Relaxed structures: Sn3Se2Te

Films of Sn3Se2Te with (11-20) faces were cut to different thicknesses. Each has the bulk's composition, and bare surfaces. Indices refer to the conventional cell of the ordered crystal (P-3m1). On the cubic axes of the simpler crystal in which Se and Te aren't told apart, (11-20) is of the type {110}. The in-plane lattice was held at the bulk's, and all atoms relaxed.

The (11-20) surface of Sn3Se2Te (P-3m1), 4.4 Å film, relaxed in r2SCAN (VASP):
12
Lattice="10.598 0 0 0 7.5251 0 0 0 15.18" pbc="T T F"
Sn 7.152 1.131 6.535
Sn 0 3.763 6.467
Sn 3.446 6.394 6.535
Te 5.299 3.763 6.63
Se 1.71 1.308 6.979
Se 8.888 6.217 6.979
Se 8.888 2.455 8.201
Se 1.71 5.07 8.201
Te 5.299 0 8.55
Sn 3.446 2.631 8.645
Sn 7.152 4.894 8.645
Sn 0 0 8.713

The (11-20) surface of Sn3Se2Te (P-3m1), 4.4 Å film, relaxed in PBE (VASP):
12
Lattice="10.6766 0 0 0 7.5701 0 0 0 15.18" pbc="T T F"
Sn 0 3.785 6.524
Te 5.338 3.785 6.523
Sn 7.191 1.153 6.615
Sn 3.486 6.417 6.615
Se 1.723 1.306 6.892
Se 8.954 6.264 6.892
Se 8.954 2.479 8.288
Se 1.723 5.091 8.288
Sn 3.486 2.632 8.565
Sn 7.191 4.938 8.565
Sn 0 0 8.656
Te 5.338 0 8.657

The (11-20) surface of Sn3Se2Te (P-3m1), 6.5 Å film, relaxed in r2SCAN (VASP):
18
Lattice="10.598 0 0 0 7.5251 0 0 0 17.3599" pbc="T T F"
Te 5.299 3.763 6.48
Sn 7.311 1.056 6.579
Sn 3.287 6.469 6.579
Se 1.742 1.268 6.732
Sn 0 3.763 6.727
Se 8.856 6.258 6.732
Sn 0 0 8.68
Te 5.299 0 8.68
Se 8.888 2.474 8.68
Sn 3.596 2.609 8.68
Sn 7.002 4.916 8.68
Se 1.71 5.051 8.68
Se 1.742 1.268 10.628
Sn 0 3.763 10.633
Se 8.856 6.258 10.628
Sn 7.311 1.056 10.781
Sn 3.287 6.469 10.781
Te 5.299 3.763 10.88

The (11-20) surface of Sn3Se2Te (P-3m1), 6.5 Å film, relaxed in PBE (VASP):
18
Lattice="10.6766 0 0 0 7.5701 0 0 0 17.3599" pbc="T T F"
Te 5.338 3.785 6.467
Sn 7.33 1.131 6.584
Sn 3.347 6.439 6.584
Se 1.755 1.282 6.705
Sn 0 3.785 6.72
Se 8.922 6.288 6.705
Sn 0 0 8.68
Te 5.338 0 8.68
Se 8.933 2.491 8.68
Sn 3.566 2.586 8.68
Sn 7.111 4.984 8.68
Se 1.743 5.079 8.68
Sn 0 3.785 10.64
Se 1.755 1.282 10.654
Se 8.922 6.288 10.654
Sn 7.33 1.131 10.776
Sn 3.347 6.439 10.776
Te 5.338 3.785 10.893

The (11-20) surface of Sn3Se2Te (P-3m1), 8.7 Å film, relaxed in r2SCAN (VASP):
24
Lattice="10.598 0 0 0 7.5251 0 0 0 19.5399" pbc="T T F"
Sn 7.207 1.175 6.413
Sn 0 3.763 6.425
Te 5.299 3.763 6.427
Sn 3.391 6.35 6.413
Se 1.672 1.267 6.713
Se 8.926 6.258 6.713
Se 8.867 2.469 8.178
Se 1.731 5.056 8.178
Te 5.299 0 8.383
Sn 3.438 2.576 8.413
Sn 7.16 4.949 8.413
Sn 0 0 8.501
Sn 0 3.763 11.039
Sn 7.16 1.186 11.127
Sn 3.438 6.339 11.127
Te 5.299 3.763 11.156
Se 1.731 1.293 11.361
Se 8.867 6.232 11.361
Se 8.926 2.495 12.827
Se 1.672 5.03 12.827
Sn 0 0 13.115
Te 5.299 0 13.113
Sn 3.391 2.588 13.127
Sn 7.207 4.938 13.127

The (11-20) surface of Sn3Se2Te (P-3m1), 8.7 Å film, relaxed in PBE (VASP):
24
Lattice="10.6766 0 0 0 7.5701 0 0 0 19.5399" pbc="T T F"
Te 5.338 3.785 6.331
Sn 7.267 1.212 6.536
Sn 3.409 6.358 6.536
Se 1.689 1.268 6.619
Sn 0 3.785 6.567
Se 8.988 6.303 6.619
Se 8.932 2.498 8.365
Sn 3.473 2.574 8.351
Sn 7.204 4.996 8.351
Se 1.745 5.073 8.365
Sn 0 0 8.453
Te 5.338 0 8.502
Te 5.338 3.785 11.037
Sn 0 3.785 11.086
Sn 7.204 1.211 11.189
Se 1.745 1.287 11.175
Se 8.932 6.283 11.175
Sn 3.473 6.359 11.189
Se 8.988 2.518 12.921
Se 1.689 5.053 12.921
Sn 0 0 12.973
Sn 3.409 2.573 13.004
Sn 7.267 4.997 13.004
Te 5.338 0 13.209
